Relaxed structures: In4Ga4SSe7

One point defect at a time was put into In4Ga4SSe7: Ga vacancy (site 4 of 4); S-on-Se antisite (site 1 of 7). The perfect cell has 32 atoms. Its lattice was held, and the atoms relaxed.

In4Ga4SSe7 (P1), relaxed in r2SCAN+D3(BJ):
32
Lattice="0 7.733 0 1.2812 3.8665 -6.59 -16.758 1.9332 0.0525" pbc="T T T"
Ga -14.163 5.799 -6.23
Ga -14.163 9.666 -6.23
Se -1.498 5.799 -5.924
Se -1.498 9.665 -5.924
Se -4.846 7.734 -5.743
Se -4.846 11.6 -5.743
Se -13.287 7.732 -4.921
Se -13.287 11.599 -4.921
In -8.978 3.867 -4.087
In -8.978 7.734 -4.087
In -6.299 3.867 -3.56
In -6.299 7.734 -3.56
In -0.6 5.799 -3.466
In -0.6 9.666 -3.466
Se -10.46 5.8 -3.144
Se -10.46 9.667 -3.144
Ga -14.788 3.866 -2.922
Ga -14.788 7.732 -2.922
S -1.966 3.866 -2.612
S -1.966 7.732 -2.612
Se -5.284 1.934 -2.133
Se -5.284 5.801 -2.133
Se -13.917 5.799 -1.609
Se -13.917 9.666 -1.609
Ga -9.481 1.934 -0.882
Ga -9.481 5.8 -0.882
Ga -7.044 1.934 -0.409
Ga -7.044 5.801 -0.409
In -1.25 3.866 -0.202
In -1.25 7.732 -0.202
Se -10.81 3.867 -0.064
Se -10.81 7.734 -0.064

In4Ga4SSe7 (started in P1), relaxed in rVV10 (doubtful: it relaxed to a cell whose proportions differ from the given one's by over 8%):
{"group": "Cm", "cell": {"a": 33.299, "b": 3.96, "c": 6.87, "beta": 101.52}, "sites": [["Ga", "2a", 0.0418, 0, 0.0471], ["Ga", "2a", 0.0425, 0.5, 0.5499], ["Ga", "2a", 0.2108, 0, 0.863], ["Ga", "2a", 0.2884, 0, 0.938], ["In", "2a", 0.2073, 0.5, 0.3736], ["In", "2a", 0.2926, 0.5, 0.4571], ["In", "2a", 0.4602, 0.5, 0.9663], ["In", "2a", 0.4608, 0, 0.4721], ["S", "2a", 0.4243, 0.5, 0.5997], ["Se", "2a", 0.0766, 0.5, 0.2473], ["Se", "2a", 0.0771, 0, 0.7504], ["Se", "2a", 0.1679, 0, 0.5164], ["Se", "2a", 0.1746, 0.5, 0.9838], ["Se", "2a", 0.3244, 0.5, 0.1287], ["Se", "2a", 0.3318, 0, 0.6761], ["Se", "2a", 0.4188, 0, 0.0974]]}

A neutral Ga vacancy (site 4 of 4) in In4Ga4SSe7 (P1), 32-atom cell, relaxed in r2SCAN+D3(BJ):
31
Lattice="0 7.733 0 1.2812 3.8665 -6.59 -16.758 1.9332 0.0525" pbc="T T T"
Ga -14.166 5.809 -6.237
Se -1.042 6.05 -6.045
Se -1.039 9.429 -6.045
Se -4.879 7.725 -5.711
Se -4.871 11.591 -5.713
Se -13.685 7.885 -5.082
Se -13.682 11.47 -5.082
In -9.034 3.866 -4.064
In -9.03 7.716 -4.06
In -6.344 3.863 -3.536
In -0.651 5.848 -3.49
In -6.339 7.72 -3.529
In -0.65 9.636 -3.491
Se -10.535 5.791 -3.122
Se -10.509 9.657 -3.125
Ga -14.838 3.862 -2.945
Ga -14.842 7.758 -2.944
S -2.099 7.743 -2.686
S -1.647 3.874 -2.357
Se -5.324 1.928 -2.107
Se -5.314 5.788 -2.101
Se -13.937 9.676 -1.627
Se -14.402 5.81 -1.535
Ga -9.531 1.925 -0.859
Ga -9.533 5.793 -0.862
Ga -7.082 1.927 -0.379
Ga -7.081 5.79 -0.383
In -1.258 7.74 -0.323
In -0.137 3.87 -0.059
Se -10.859 3.858 -0.04
Se -10.863 7.725 -0.043

A neutral Ga vacancy (site 4 of 4) in In4Ga4SSe7 (P1), 32-atom cell, relaxed in rVV10 (doubtful: it relaxed to a cell whose proportions differ from the given one's by over 8%):
31
Lattice="0 7.9199 0 1.3109 3.96 -6.7441 -16.6489 1.98 0.1504" pbc="T T T"
Ga -14.003 5.952 -6.266
Se -1.094 6.201 -6.193
Se -1.09 9.657 -6.194
Se -4.729 7.91 -5.793
Se -4.717 11.869 -5.797
Se -13.479 8.073 -5.095
Se -13.474 11.753 -5.094
In -8.982 3.958 -4.119
In -8.981 7.9 -4.115
In -6.236 3.954 -3.581
In -0.673 5.969 -3.584
In -6.236 7.904 -3.573
In -0.67 9.892 -3.584
Se -10.509 5.928 -3.144
Se -10.477 9.89 -3.147
Ga -14.694 3.976 -2.926
Ga -14.697 7.93 -2.925
S -2.097 7.932 -2.738
S -1.715 3.97 -2.428
Se -5.213 1.972 -2.113
Se -5.203 5.926 -2.108
Se -13.796 9.913 -1.575
Se -14.214 5.953 -1.467
Ga -9.497 1.969 -0.818
Ga -9.501 5.93 -0.822
Ga -6.995 1.971 -0.329
Ga -6.996 5.928 -0.333
In -1.3 7.93 -0.307
In -0.141 3.97 -0.058
Se -10.866 3.949 0.006
Se -10.87 7.911 0.003

A neutral S-on-Se antisite (site 1 of 7) in In4Ga4SSe7 (P1), 32-atom cell, relaxed in r2SCAN+D3(BJ):
32
Lattice="0 7.733 0 1.2812 3.8665 -6.59 -16.758 1.9332 0.0525" pbc="T T T"
Ga -14.133 9.667 -6.279
Ga -14.144 5.8 -6.239
Se -1.475 5.803 -5.932
Se -1.475 9.664 -5.932
Se -4.852 7.732 -5.732
Se -4.851 11.599 -5.731
Se -13.271 7.733 -4.933
Se -13.271 11.601 -4.933
In -8.988 3.872 -4.075
In -8.989 7.727 -4.076
In -6.308 3.869 -3.55
In -6.31 7.73 -3.551
In -0.583 5.793 -3.472
In -0.583 9.674 -3.472
Se -10.476 5.799 -3.127
Se -10.462 9.666 -3.132
Ga -14.771 3.9 -2.913
Ga -14.772 7.701 -2.913
S -1.964 3.867 -2.624
S -1.941 7.733 -2.621
Se -5.296 1.932 -2.124
Se -5.289 5.8 -2.121
S -14.038 5.8 -1.65
Se -13.904 9.667 -1.618
Ga -9.492 1.933 -0.867
Ga -9.49 5.799 -0.868
Ga -7.054 1.933 -0.396
Ga -7.052 5.799 -0.397
In -1.23 3.867 -0.221
In -1.229 7.734 -0.21
Se -10.821 3.867 -0.053
Se -10.821 7.731 -0.053

A neutral S-on-Se antisite (site 1 of 7) in In4Ga4SSe7 (P1), 32-atom cell, relaxed in rVV10 (doubtful: it relaxed to a cell whose proportions differ from the given one's by over 8%):
32
Lattice="0 7.9199 0 1.3109 3.96 -6.7441 -16.6489 1.98 0.1504" pbc="T T T"
Ga -13.986 5.941 -6.292
Ga -13.974 9.901 -6.335
Se -1.498 5.943 -6.069
Se -1.498 9.898 -6.068
Se -4.709 7.919 -5.816
Se -4.708 11.88 -5.815
Se -13.096 7.918 -4.957
Se -13.096 11.883 -4.957
In -8.934 3.966 -4.131
In -8.936 7.912 -4.131
In -6.203 3.962 -3.593
In -0.599 5.934 -3.552
In -6.205 7.916 -3.594
In -0.599 9.908 -3.552
Se -10.424 9.899 -3.154
Se -10.442 5.939 -3.147
Ga -14.627 3.996 -2.883
Ga -14.627 7.885 -2.884
S -1.994 3.961 -2.684
S -1.971 7.921 -2.68
Se -5.188 1.979 -2.13
Se -5.181 5.94 -2.127
S -13.884 5.941 -1.596
Se -13.742 9.901 -1.559
Ga -9.46 1.979 -0.825
Ga -9.459 5.94 -0.827
Ga -6.973 1.979 -0.346
Ga -6.971 5.94 -0.348
In -1.26 3.961 -0.228
In -1.259 7.921 -0.217
Se -10.827 3.961 -0.006
Se -10.827 7.918 -0.005
